Relaxed structures: Al2PBr

In Al2PBr, every Br atom was replaced by Cl or I. Each began in the structure of Al2PBr, and the atoms and the lattice relaxed within its symmetry.

Al2PBr (P-6m2), unstable to distortion according to a learned potential, relaxed in rev-vdW-DF2 (VASP):
{"group": "P-6m2", "cell": {"a": 3.799, "c": 16.335}, "sites": [["Al", "2g", 0, 0, 0.0809], ["Al", "2h", "1/3", "2/3", 0.3757], ["Br", "2h", "1/3", "2/3", 0.2305], ["P", "2g", 0, 0, 0.427]]}

Al2PCl (P-6m2), unstable to distortion according to a learned potential, relaxed in rev-vdW-DF2 (VASP):
{"group": "P-6m2", "cell": {"a": 3.797, "c": 16.94}, "sites": [["Al", "2g", 0, 0, 0.0771], ["Al", "2h", "1/3", "2/3", 0.3843], ["Cl", "2h", "1/3", "2/3", 0.2591], ["P", "2g", 0, 0, 0.4342]]}

Al2PI (P-6m2), held on the lattice of Al2PBr, relaxed in rev-vdW-DF2 (VASP):
{"group": "P-6m2", "cell": {"a": 3.798, "c": 16.348}, "sites": [["Al", "2g", 0, 0, 0.0801], ["Al", "2h", "1/3", "2/3", 0.3775], ["I", "2h", "1/3", "2/3", 0.2164], ["P", "2g", 0, 0, 0.4263]]}
